Relaxed structures from a DFT study of β-Ga2O3 (C2/m) with Tl on 4.17% of the Ga sites (1.6×10²¹ cm⁻³); periodic array of neutral dopants, site beside 6 O, at the undoped r2SCAN lattice

They can include metastable forms, forms that only their symmetry keeps from distorting, and reference structures, such as a clean host or a free molecule. Many lattices were held, and may come from another functional.

A doped cell (23 Ga, 36 O and 1 Tl atoms), relaxed in r2SCAN on the undoped crystal's lattice:
60
Lattice="4.7396 4.5596 5.6432 -4.7396 4.5596 -5.6432 -7.5168 4.5596 5.6385" pbc="T T T"
Ga -4.011 4.514 -3.969
O -3.536 4.569 -2.196
Ga -6.836 7.599 -1.657
O -5.799 6.095 -1.411
Ga -3.917 6.064 -0.98
O -8.164 7.599 -0.358
O -2.032 3.04 -0.349
O -2.04 6.071 -0.323
O -10.213 9.119 0.345
O -4.107 4.551 0.359
O -4.104 7.599 0.394
Ga -8.338 6.074 1.039
Ga -8.338 9.124 1.039
Ga -2.242 1.5 1.058
Ga -2.242 4.58 1.058
Ga -2.217 7.599 1.073
O -0.386 1.341 1.325
O -0.386 4.738 1.325
O -6.434 6.075 1.36
O -0.311 7.599 1.402
O -6.434 9.124 1.36
Tl 0.742 3.04 1.706
Ga -5.438 4.564 1.666
Ga 0.729 6.125 1.674
Ga -5.45 7.599 1.65
O -2.541 3.04 2.204
O -2.627 6.089 2.226
O -8.7 7.599 2.198
O -2.627 9.11 2.226
O -8.702 10.655 2.194
O -4.947 4.542 3.428
O 1.204 6.07 3.447
O -4.928 7.599 3.387
O -4.947 10.656 3.428
O 1.345 3.04 3.652
Ga -2.058 6.073 3.964
Ga -8.216 7.599 3.975
Ga -2.058 9.126 3.964
Ga -8.243 10.637 3.986
O -1.059 4.544 4.232
O -7.21 6.077 4.241
O -7.21 9.122 4.241
O -1.067 7.599 4.256
O -7.236 12.159 4.269
Ga -5.277 6.078 4.54
Ga -5.277 9.121 4.54
Ga 0.839 7.599 4.586
Ga -5.326 12.159 4.602
Ga 0.823 4.575 4.663
O 2.699 4.568 5.32
O -3.382 6.047 5.27
O -3.382 9.152 5.27
O -5.342 7.599 5.828
O 0.633 6.088 6.002
O -5.473 10.639 5.988
Ga -3.55 7.599 6.651
O -1.675 7.599 7.009
Ga -0.698 6.075 7.309
O -3.963 9.103 7.837
Ga -3.503 9.121 9.629

A doped cell (23 Ga, 36 O and 1 Tl atoms), relaxed in r2SCAN on the undoped crystal's lattice:
60
Lattice="4.7396 4.5596 5.6432 -4.7396 4.5596 -5.6432 -7.5168 4.5596 5.6385" pbc="T T T"
Ga -4.033 4.551 -3.976
O -3.604 4.544 -2.199
Ga -6.837 7.598 -1.675
O -5.823 6.091 -1.389
Ga -3.918 6.085 -1.063
O -2.03 3.038 -0.363
O -8.16 7.598 -0.36
O -2.042 6.089 -0.336
O -4.062 4.579 0.329
O -4.097 7.599 0.341
O -10.255 9.088 0.329
Ga -2.203 1.516 1.035
Ga -2.204 4.561 1.036
Ga -8.329 6.125 1.019
Ga -8.329 9.071 1.019
Ga -2.219 7.598 1.057
O -0.315 1.501 1.391
O -0.316 4.579 1.39
O -6.408 6.072 1.388
O -0.307 7.599 1.353
O -6.408 9.127 1.387
Ga 0.643 3.04 1.657
Ga -5.327 4.607 1.681
Ga 0.707 6.089 1.667
Ga -5.418 7.6 1.666
O -2.58 3.038 2.195
O -2.593 6.074 2.202
O -8.692 7.598 2.195
O -2.592 9.123 2.202
O -8.835 10.406 2.311
O 1.196 3.039 3.413
O 1.136 6.094 3.444
O -4.916 7.599 3.436
O -4.938 4.562 3.456
O -4.937 10.635 3.455
Ga -2.089 6.06 3.965
Ga -8.219 7.598 3.962
Ga -2.089 9.137 3.964
Ga -8.226 10.598 4.027
O -7.252 12.157 4.138
O -1.084 4.546 4.252
O -7.211 6.093 4.278
O -1.129 7.598 4.272
O -7.211 9.103 4.277
Ga 0.821 4.554 4.58
Ga -5.317 6.077 4.591
Ga 0.795 7.598 4.603
Ga -5.316 9.121 4.591
Ga -5.338 12.158 4.584
O -3.435 5.948 5.246
O -3.434 9.25 5.246
O 2.698 4.549 5.308
O -5.61 7.6 5.928
O 0.678 6.059 5.971
O -5.515 10.668 5.973
Tl -3.566 7.598 6.83
O -1.451 7.599 7.016
Ga -0.587 6.033 7.323
O -4.094 9.35 7.954
Ga -3.486 9.157 9.67
